Computed properties of LuInGa (P-6m2)

LuInGa was derived from LaInGa (P3m1) by replacing La by Lu.

Method
Structure relaxed by PBEsol in our DFT code. Relaxed separately: the hybrid HSE06 (our DFT code), the machine-learned potential PET-MAD-S 1.6 and r2SCAN (GPAW).

Computing times, on virtual CPUs of a shared AMD EPYC server
Method | k-points | One run
PBEsol (our DFT code) | 10×10×9 | 18 s on 1 CPU
r2SCAN (GPAW) | 10×10×9 | not given
HSE06 (our DFT code) | 8×8×7 | 41 s on 2 CPUs
PET-MAD-S 1.6 | n/a | under 1 s on 1 CPU
One run is the wall time to compute the 3-atom cell from scratch, at fixed geometry with those k-points, plus any analysis of its bands, orbitals and charges, which differs between methods.

The cell's proportions changed by 31% as it relaxed. HSE06 tends to make a metal's bands too wide and its moments too large, so a GGA is often nearer to measurement. The density of states is a broadened average over interpolated bands, and can be 20% or more from the value at the Fermi level itself.

Structure
data_LuInGa
_symmetry_space_group_name_H-M 'P-6m2'
_symmetry_Int_Tables_number 187
_cell_length_a 4.63
_cell_length_b 4.63
_cell_length_c 3.388
_cell_angle_alpha 90
_cell_angle_beta 90
_cell_angle_gamma 120
loop_
_atom_site_label
_atom_site_fract_x
_atom_site_fract_y
_atom_site_fract_z
Ga1 0.6667 0.3333 0.5
In1 0.3333 0.6667 0.5
Lu1 0 0 0

Properties
Property | PBEsol | HSE06 | PET-MAD-S 1.6 | r2SCAN
Formation energy (eV/atom) | −0.427 | −0.467 | −0.427 | −0.473
Volume per atom (Å³) | 20.97 | 21.92 | 21.32 | 21.38
Bulk modulus (GPa) | 74 | 68 | 65 | n/a
Density of states at E_F (states/eV per atom) | 0.39 | 0.34 | n/a | 0.36
Shear modulus (GPa) | 37 | 31 | 22 | n/a
Debye temperature from elasticity (K) | 237 | 220 | 184 | n/a

It has no band gap in PBEsol. It has none in HSE06 either. r2SCAN-L in the program VASP has no result, as it failed a test of convergence.

Stability
At 0 K, PBEsol finds no imaginary vibration at the zone centre, though PET-MAD-S 1.6 finds it unstable, with imaginary vibration at the zone centre (down to 61i cm⁻¹).